Relaxed structures: CuAsO4

One point defect at a time was put into CuAsO4: Cu-on-As antisite; H interstitial. The perfect cell has 24 atoms. Its lattice was held, and the atoms relaxed.

CuAsO4 (I-4), relaxed in HSE06:
{"group": "I-4", "cell": {"a": 5.624, "c": 4.92}, "sites": [["As", "2d", 0, 0.5, 0.75], ["Cu", "2a", 0, 0, 0], ["O", "8g", 0.1292, 0.707, 0.9517]]}

A neutral Cu-on-As antisite in CuAsO4 (I-4), 24-atom cell, spin-polarized, relaxed in HSE06:
{"group": "I-4", "cell": {"a": 7.954, "c": 9.84}, "sites": [["As", "2a", 0, 0, 0], ["As", "2b", 0, 0, 0.5], ["As", "2d", 0, 0.5, 0.75], ["Cu", "2c", 0, 0.5, 0.25], ["Cu", "8g", 0.2443, 0.7458, 0.8798], ["O", "8g", 0.0332, 0.3324, 0.6482], ["O", "8g", 0.0343, 0.8324, 0.8969], ["O", "8g", 0.0409, 0.8317, 0.3992], ["O", "8g", 0.0449, 0.3207, 0.1374]]}

A neutral Cu-on-As antisite in CuAsO4 (I-4), 24-atom cell, spin-polarized, relaxed in PBEsol:
{"group": "I-4", "cell": {"a": 7.963, "c": 9.709}, "sites": [["As", "2a", 0, 0, 0], ["As", "2b", 0, 0, 0.5], ["As", "2d", 0, 0.5, 0.75], ["Cu", "2c", 0, 0.5, 0.25], ["Cu", "8g", 0.2478, 0.252, 0.623], ["O", "8g", 0.0326, 0.3289, 0.6471], ["O", "8g", 0.0337, 0.8282, 0.8972], ["O", "8g", 0.0359, 0.8296, 0.3957], ["O", "8g", 0.0437, 0.3211, 0.141]]}

A neutral Cu-on-As antisite in CuAsO4 (I-4), 24-atom cell, spin-polarized, relaxed in r2SCAN:
{"group": "I-4", "cell": {"a": 7.958, "c": 9.659}, "sites": [["As", "2a", 0, 0, 0], ["As", "2b", 0, 0, 0.5], ["As", "2d", 0, 0.5, 0.75], ["Cu", "2c", 0, 0.5, 0.25], ["Cu", "8g", 0.2462, 0.7471, 0.8773], ["O", "8g", 0.0321, 0.3312, 0.6461], ["O", "8g", 0.0325, 0.8296, 0.8969], ["O", "8g", 0.0379, 0.8307, 0.3963], ["O", "8g", 0.0434, 0.3181, 0.1442]]}

A neutral H interstitial in CuAsO4 (I-4), 24-atom cell, spin-polarized, relaxed in HSE06:
25
Lattice="0 -5.6242 -4.9199 -5.6242 0 4.9199 0 5.6242 -4.9199" pbc="T T T"
O -1.169 1.984 -6.824
As -0.008 -2.8 -6.214
H -1.545 1.383 -6.109
O -0.674 -1.667 -5.13
O -0.601 3.967 -5.097
O -3.849 -0.697 -4.871
Cu -5.525 0.012 -4.949
O -1.512 0.709 -4.73
As -2.725 -0.047 -3.776
O -2.011 -1.193 -2.827
O -3.535 1.101 -2.832
O -2.06 4.353 -2.703
Cu -2.887 -2.84 -2.636
Cu -2.821 2.73 -2.52
O -4.59 -2.055 -2.341
O -4.508 3.443 -2.331
O -1.224 1.993 -2.152
As -5.468 2.802 -1.118
O -4.85 -3.96 -0.327
O -4.715 1.608 -0.203
Cu -5.484 -0.065 0.002
O -3.851 -0.838 0.119
O -1.533 0.699 0.346
As -2.761 -0.101 1.202
O -3.524 1.014 2.163

A neutral H interstitial in CuAsO4 (I-4), 24-atom cell, spin-polarized, relaxed in PBEsol:
25
Lattice="0 -5.6307 -4.8544 -5.6307 0 4.8544 0 5.6307 -4.8544" pbc="T T T"
O -1.21 1.963 -6.707
H -1.571 1.377 -5.909
O -0.673 -1.626 -5.105
O -0.662 4.038 -5.079
O -3.857 -0.727 -4.875
Cu -5.525 0.051 -4.892
O -1.519 0.741 -4.621
As -2.755 -0.09 -3.725
O -2.005 -1.281 -2.807
O -3.574 1.036 -2.732
O -2.042 4.322 -2.67
Cu -2.882 -2.901 -2.579
Cu -2.836 2.695 -2.49
O -4.564 -2.08 -2.413
O -4.53 3.446 -2.387
O -1.223 1.945 -2.103
As -5.619 -2.795 -1.301
As -5.483 2.842 -1.121
O -4.795 -3.922 -0.3
O -4.708 1.681 -0.148
O -3.823 -0.81 0.041
Cu -5.473 -0.021 -0.009
O -1.507 0.785 0.418
As -2.753 -0.106 1.188
O -3.558 0.989 2.2

A neutral H interstitial in CuAsO4 (I-4), 24-atom cell, spin-polarized, relaxed in r2SCAN:
25
Lattice="0 -5.6274 -4.8297 -5.6274 0 4.8297 0 5.6274 -4.8297" pbc="T T T"
O -1.168 1.968 -6.731
As -0.001 -2.798 -6.109
H -1.546 1.369 -6.004
O -0.675 -1.665 -5.024
O -0.634 3.985 -5.013
Cu -5.524 0.022 -4.862
O -3.846 -0.722 -4.805
O -1.521 0.722 -4.628
As -2.736 -0.064 -3.692
O -2.009 -1.213 -2.737
O -3.559 1.076 -2.739
Cu -2.888 -2.858 -2.576
O -2.05 4.353 -2.636
Cu -2.828 2.722 -2.474
O -4.591 -2.055 -2.353
O -4.52 3.458 -2.336
O -1.217 1.972 -2.12
As -5.477 2.817 -1.11
O -4.821 -3.945 -0.307
O -4.715 1.641 -0.167
Cu -5.483 -0.051 0.005
O -3.835 -0.828 0.071
O -1.529 0.737 0.351
As -2.759 -0.101 1.181
O -3.539 1.003 2.164
